Magnetic moments of MnB3O6 (Ibam)

The starting structure is that of GdB3O6 (C2/c), with Gd replaced by Mn.

Method
VASP relaxed the atoms and the lattice in PBE+U, with PBE PAW potentials (B, O, Mn_pv), a 520 eV cutoff, Gaussian smearing of 0.05 eV, U = 3.9 eV on Mn d and 4×4×5 k-points along the computed cell's own vectors. r2SCAN was run once at that geometry, with no U, from the same starting spins. The spins are collinear and spin–orbit coupling is left out, so no moment has an orbital part. An atom's moment is the part within a sphere round it, so the atoms' moments needn't add up to the cell's. In a test, such moments on V to Ni lay typically 0.2 to 0.4 μB from measured ordered moments. In a test, a search of spin orders like the one below ended with antiparallel spins for three in four known antiferromagnets, and with parallel ones for seven in eight ferromagnets.

Computing times, on virtual CPUs of a shared server
Method | k-points | Work | Runs | Total CPU time
PBE+U (VASP) | 4×4×5 | 1 cell of 20 atoms, relaxed | 6 | 69 min
r2SCAN (VASP) | 4×4×5 | 1 cell of 20 atoms, fixed geometry | 1 | 24 min
A total includes any relaxation, mostly from another method's geometry, and further runs for band edges, spin states, other properties or references, whose cells and meshes can differ.

A machine-learned potential finds that the relaxed structure, once disturbed, distorts and gains about 39 meV per atom or more. In a metal, r2SCAN tends to overstate moments. The PBE+U formation energy is against the pure elements, each relaxed by the same method but with no U on Mn. It includes the fitted corrections of Wang et al. (2021) that the Materials Project uses: −0.687 eV for each O and −1.668 eV for each Mn. In a test on known compounds, such values lay typically 0.05 eV per atom from measured enthalpies, and over 0.18 in one case of ten. It doesn't show whether the crystal is stable against other compounds.

Results
Property | Method and value
Net spin moment of the 20-atom cell | PBE+U gives 8.01 μB, r2SCAN gives 8.00 μB
Formation energy | PBE+U gives −2.454 eV/atom
Volume | PBE+U gives 9.57 Å³ per atom

In PBE+U the state given has parallel spins, and no gap or one of under 0.1 eV. Its spins started with sizes of 5 μB on Mn. The crystal was first relaxed from a start with parallel spins, and one other pattern of signs was then tried at that geometry. The first state is the one given. The other had antiparallel spins that cancel, and lay 150 meV per atom of Mn above it. An order that wasn't tried may lie lower. The relaxation kept the symmetry of the atoms and their starting spins. Any distortions of under 0.02 Å were then averaged out. The crystal started in the space group C2/c and ended in Ibam.

Structure
The crystal is orthorhombic, Ibam (No. 72), with a = 6.097 Å, b = 8.301 Å, c = 7.566 Å. These and the sites are of the conventional cell, and the computed one has 20 atoms.

Element | Site | Position | Spin moment in PBE+U (μB) | Spin moment in r2SCAN (μB)
B | 8j | 0.3791, 0.1924, 0 | 0.02 | 0.02
B | 4b | 0, 1/2, 1/4 | 0.01 | 0.01
O | 16k | 0.3478, 0.1051, 0.1547 | −0.10 | −0.07
O | 8j | 0.4315, 0.3496, 0 | −0.12 | −0.11
Mn | 4a | 0, 0, 1/4 | 4.53 | 4.35